Relaxed structures: Ca2AuCu

In Ca2AuCu, one Cu atom in 8 was replaced by Zn or Ag. All runs used one cell of 32 atoms, in which the atoms and the lattice relaxed.

Ca2AuCu (P4/mmm), relaxed in HSE06:
{"group": "P4/mmm", "cell": {"a": 5.112, "c": 3.651}, "sites": [["Au", "1c", 0.5, 0.5, 0], ["Ca", "2e", 0, 0.5, 0.5], ["Cu", "1a", 0, 0, 0]]}

Zn substituting for Cu in Ca2AuCu (P4/mmm), 1 in 8, relaxed in r2SCAN:
{"group": "I4/mmm", "cell": {"a": 10.085, "c": 14.392}, "sites": [["Au", "8f", 0.25, 0.25, 0.25], ["Au", "8h", 0.2489, 0.2489, 0], ["Ca", "16n", 0, 0.2488, 0.3756], ["Ca", "16n", 0, 0.2527, 0.1263], ["Cu", "2b", 0, 0, 0.5], ["Cu", "4c", 0, 0.5, 0], ["Cu", "4d", 0, 0.5, 0.25], ["Cu", "4e", 0, 0, 0.2483], ["Zn", "2a", 0, 0, 0]]}

Zn substituting for Cu in Ca2AuCu (P4/mmm), 1 in 8, relaxed in PBEsol:
{"group": "I4/mmm", "cell": {"a": 9.98, "c": 14.248}, "sites": [["Au", "8f", 0.25, 0.25, 0.25], ["Au", "8h", 0.2487, 0.2487, 0], ["Ca", "16n", 0, 0.2489, 0.3756], ["Ca", "16n", 0, 0.2529, 0.1264], ["Cu", "2b", 0, 0, 0.5], ["Cu", "4c", 0, 0.5, 0], ["Cu", "4d", 0, 0.5, 0.25], ["Cu", "4e", 0, 0, 0.2481], ["Zn", "2a", 0, 0, 0]]}

Zn substituting for Cu in Ca2AuCu (P4/mmm), 1 in 8, relaxed in HSE06:
{"group": "I4/mmm", "cell": {"a": 10.238, "c": 14.608}, "sites": [["Au", "8f", 0.25, 0.25, 0.25], ["Au", "8h", 0.2488, 0.2488, 0], ["Ca", "16n", 0, 0.2485, 0.3758], ["Ca", "16n", 0, 0.2519, 0.1261], ["Cu", "2b", 0, 0, 0.5], ["Cu", "4c", 0, 0.5, 0], ["Cu", "4d", 0, 0.5, 0.25], ["Cu", "4e", 0, 0, 0.248], ["Zn", "2a", 0, 0, 0]]}

Ag substituting for Cu in Ca2AuCu (P4/mmm), 1 in 8, relaxed in r2SCAN:
{"group": "I4/mmm", "cell": {"a": 10.099, "c": 14.399}, "sites": [["Ag", "2a", 0, 0, 0], ["Au", "8f", 0.25, 0.25, 0.25], ["Au", "8h", 0.2493, 0.2493, 0], ["Ca", "16n", 0, 0.2491, 0.3754], ["Ca", "16n", 0, 0.2536, 0.1267], ["Cu", "2b", 0, 0, 0.5], ["Cu", "4c", 0, 0.5, 0], ["Cu", "4d", 0, 0.5, 0.25], ["Cu", "4e", 0, 0, 0.2492]]}

Ag substituting for Cu in Ca2AuCu (P4/mmm), 1 in 8, relaxed in PBEsol:
{"group": "I4/mmm", "cell": {"a": 9.993, "c": 14.256}, "sites": [["Ag", "2a", 0, 0, 0], ["Au", "8f", 0.25, 0.25, 0.25], ["Au", "8h", 0.2492, 0.2492, 0], ["Ca", "16n", 0, 0.2491, 0.3755], ["Ca", "16n", 0, 0.2535, 0.1266], ["Cu", "2b", 0, 0, 0.5], ["Cu", "4c", 0, 0.5, 0], ["Cu", "4d", 0, 0.5, 0.25], ["Cu", "4e", 0, 0, 0.2491]]}

Ag substituting for Cu in Ca2AuCu (P4/mmm), 1 in 8, relaxed in HSE06:
{"group": "I4/mmm", "cell": {"a": 10.248, "c": 14.631}, "sites": [["Ag", "2a", 0, 0, 0], ["Au", "8f", 0.25, 0.25, 0.25], ["Au", "8h", 0.2493, 0.2493, 0], ["Ca", "16n", 0, 0.2492, 0.3754], ["Ca", "16n", 0, 0.2529, 0.1264], ["Cu", "2b", 0, 0, 0.5], ["Cu", "4c", 0, 0.5, 0], ["Cu", "4d", 0, 0.5, 0.25], ["Cu", "4e", 0, 0, 0.2493]]}
